Relaxed structures: In8Te2Se3S3

In In8Te2Se3S3, one In atom in 16 (site 3 of 8) was replaced by Zn, Ga or Ge. All runs used one cell of 32 atoms, in which the atoms and the lattice relaxed.

Zn substituting for In (site 3 of 8) in In8Te2Se3S3 (Pm), 1 in 16, relaxed in r2SCAN+D3(BJ):
32
Lattice="6.9836 -4.0499 -0.018 -6.9836 -4.0499 0.018 0.0506 4.0499 -16.7922" pbc="T T T"
In 1.313 2.025 -15.67
In 1.322 -2.025 -15.399
In -2.326 0.007 -15.404
In 4.658 -0.007 -15.422
S -4.603 -0.038 -14.356
S 2.381 0.038 -14.375
Te -1.013 2.025 -14
Te -1.081 -2.025 -13.938
Se -2.341 -4.058 -11.025
Se -2.341 0.008 -11.025
S -5.826 -2.025 -10.905
S 1.162 -2.025 -10.919
In 0.04 -4.051 -9.821
In -3.534 -2.025 -9.808
In 3.448 -2.025 -9.806
In 0.04 0.001 -9.821
In 0.06 -4.049 -7.02
In -3.568 -2.025 -7.028
In 3.42 -2.025 -7.027
In 0.06 -0.001 -7.02
S -5.828 -2.025 -5.916
S 1.155 -2.025 -5.929
Te 4.654 -4.058 -5.558
Te -2.33 -4.042 -5.54
Se -1.128 -6.075 -2.582
Se 2.312 -3.984 -2.567
Se -4.672 -4.116 -2.549
Se -1.057 -2.025 -2.506
Zn 1.214 -2.025 -1.53
In 1.23 -6.075 -1.396
In 4.667 -4.059 -1.401
In -2.317 -4.041 -1.383

Zn substituting for In (site 3 of 8) in In8Te2Se3S3 (Pm), 1 in 16, relaxed in rVV10:
32
Lattice="7.1282 -4.1317 -0.0216 -7.1282 -4.1317 0.0216 0.0605 4.1317 -16.7062" pbc="T T T"
In 1.36 2.066 -15.579
In 1.37 -2.066 -15.275
In -2.376 0.016 -15.274
In 4.752 -0.016 -15.295
S -4.69 -0.036 -14.203
S 2.439 0.036 -14.225
Te -1.011 2.066 -13.86
Te -1.093 -2.066 -13.809
Se 4.741 -0.008 -11.054
Se -2.387 0.008 -11.032
S -5.943 -2.066 -10.913
S 1.188 -2.066 -10.93
In 0.049 -4.133 -9.806
In -3.61 -2.066 -9.796
In 3.515 -2.066 -9.797
In 0.049 0.001 -9.806
In 0.067 -4.131 -6.953
In -3.648 -2.066 -6.966
In 3.488 -2.066 -6.969
In 0.067 -0.001 -6.953
S -5.945 -2.066 -5.823
S 1.184 -2.066 -5.842
Te -2.377 -4.123 -5.461
Te 4.751 -4.141 -5.483
Se -1.152 -6.198 -2.613
Se -4.764 -4.196 -2.609
Se 2.364 -4.068 -2.63
Se -1.078 -2.066 -2.549
Zn 1.249 -2.066 -1.57
In 1.264 -6.198 -1.415
In -2.368 -4.119 -1.387
In 4.76 -4.144 -1.409

Ga substituting for In (site 3 of 8) in In8Te2Se3S3 (Pm), 1 in 16, relaxed in r2SCAN+D3(BJ):
32
Lattice="6.9446 -4.028 -0.0264 -6.9446 -4.028 0.0264 0.0679 4.028 -17.1408" pbc="T T T"
In 1.32 2.014 -15.91
In -2.268 -0.018 -15.755
In 4.677 0.018 -15.781
In 1.315 -2.014 -15.738
S -4.54 -0.034 -14.682
S 2.404 0.034 -14.709
Te -1.008 2.014 -14.315
Te -1.046 -2.014 -14.223
Se -2.331 -4.035 -11.229
Se -2.331 0.007 -11.229
S -5.797 -2.014 -11.1
S 1.154 -2.014 -11.114
In 0.035 -4.03 -10.006
In -3.514 -2.014 -9.991
In 3.433 -2.014 -9.994
In 0.035 0.002 -10.006
In 0.059 -4.028 -7.208
In -3.54 -2.014 -7.216
In 3.408 -2.014 -7.217
In 0.059 0 -7.208
S -5.789 -2.014 -6.08
S 1.152 -2.014 -6.104
Te -2.312 -4.018 -5.701
Te 4.632 -4.038 -5.728
Se -1.104 -6.042 -2.668
Se -4.664 -4.125 -2.573
Se 2.28 -3.931 -2.6
Se -1.008 -2.014 -2.536
In 1.196 -6.042 -1.377
In -2.279 -4.057 -1.382
In 4.666 -3.999 -1.409
Ga 1.216 -2.014 -1.419

Ga substituting for In (site 3 of 8) in In8Te2Se3S3 (Pm), 1 in 16, relaxed in rVV10:
32
Lattice="7.0967 -4.1117 -0.0283 -7.0967 -4.1117 0.0283 0.0746 4.1117 -16.96" pbc="T T T"
In 1.364 2.056 -15.693
In 4.777 0.013 -15.573
In 1.363 -2.056 -15.528
In -2.32 -0.013 -15.545
S 2.468 0.033 -14.471
S -4.629 -0.033 -14.442
Te -1.021 2.056 -14.088
Te -1.058 -2.056 -14.009
Se -2.384 0.009 -11.184
Se 4.712 -0.009 -11.212
S -5.923 -2.056 -11.059
S 1.182 -2.056 -11.071
In 0.04 -4.114 -9.943
In -3.598 -2.056 -9.93
In 3.502 -2.056 -9.926
In 0.04 0.003 -9.943
In 0.063 -4.111 -7.093
In -3.63 -2.056 -7.108
In 3.473 -2.056 -7.103
In 0.063 0 -7.093
S 1.176 -2.056 -5.968
S -5.917 -2.056 -5.943
Te -2.365 -4.098 -5.577
Te 4.732 -4.125 -5.605
Se -1.12 -6.168 -2.698
Se 2.334 -4.012 -2.66
Se -4.763 -4.211 -2.632
Se -1.024 -2.056 -2.579
In 1.24 -6.168 -1.4
In -2.332 -4.136 -1.4
In 4.765 -4.088 -1.429
Ga 1.252 -2.056 -1.437

Ge substituting for In (site 3 of 8) in In8Te2Se3S3 (Pm), 1 in 16, spin-polarized, relaxed in r2SCAN+D3(BJ):
32
Lattice="6.9646 -4.048 -0.0385 -6.9646 -4.048 0.0385 0.0966 4.048 -17.1248" pbc="T T T"
In 4.695 0.001 -15.757
In 1.338 2.024 -15.826
In 1.342 -2.024 -15.706
In -2.269 -0.001 -15.719
S 2.435 0.009 -14.659
S -4.53 -0.009 -14.62
Te -1.025 2.024 -14.252
Te -1.042 -2.024 -14.225
Se -2.317 -4.051 -11.207
Se -2.317 0.003 -11.207
S -5.79 -2.024 -11.075
S 1.176 -2.024 -11.111
In 0.062 -4.048 -10.002
In -3.501 -2.024 -9.971
In 3.463 -2.024 -10.002
In 0.062 0 -10.002
In 0.089 -4.048 -7.204
In -3.528 -2.024 -7.193
In 3.443 -2.024 -7.224
In 0.089 0 -7.204
S -5.783 -2.024 -6.066
S 1.183 -2.024 -6.107
Te -2.289 -4.043 -5.702
Te -2.289 -0.005 -5.702
Se 2.32 -4.045 -2.665
Se -1.127 -6.072 -2.627
Se -4.645 -4.051 -2.626
Se -1.077 -2.024 -2.572
Ge 1.239 -2.024 -1.535
In 1.198 -6.072 -1.36
In -2.3 -4.063 -1.364
In 4.665 -4.033 -1.402

Ge substituting for In (site 3 of 8) in In8Te2Se3S3 (Pm), 1 in 16, spin-polarized, relaxed in rVV10:
32
Lattice="7.1208 -4.1285 -0.0333 -7.1208 -4.1285 0.0333 0.087 4.1285 -16.9495" pbc="T T T"
In 4.796 -0.002 -15.552
In 1.389 2.064 -15.592
In 1.39 -2.064 -15.494
In -2.325 0.002 -15.518
S -4.616 0.002 -14.378
S 2.505 -0.002 -14.412
Te -1.059 -2.064 -14.017
Te -1.049 2.064 -14.03
Se -2.383 0.004 -11.169
Se 4.738 -0.004 -11.202
S 1.19 -2.064 -11.075
S -5.931 -2.064 -11.046
In 0.054 -4.13 -9.944
In -3.602 -2.064 -9.916
In 3.517 -2.064 -9.941
In 0.054 0.001 -9.944
In 0.078 -4.129 -7.093
In -3.639 -2.064 -7.091
In 3.49 -2.064 -7.116
In 0.078 0.001 -7.093
S 1.191 -2.064 -5.971
S -5.932 -2.064 -5.932
Te -2.361 -4.123 -5.585
Te 4.76 -4.134 -5.619
Se -1.132 -6.193 -2.671
Se -4.748 -4.151 -2.688
Se 2.373 -4.106 -2.721
Se -1.102 -2.064 -2.628
Ge 1.258 -2.064 -1.543
In 1.242 -6.193 -1.381
In -2.352 -4.148 -1.388
In 4.769 -4.109 -1.422
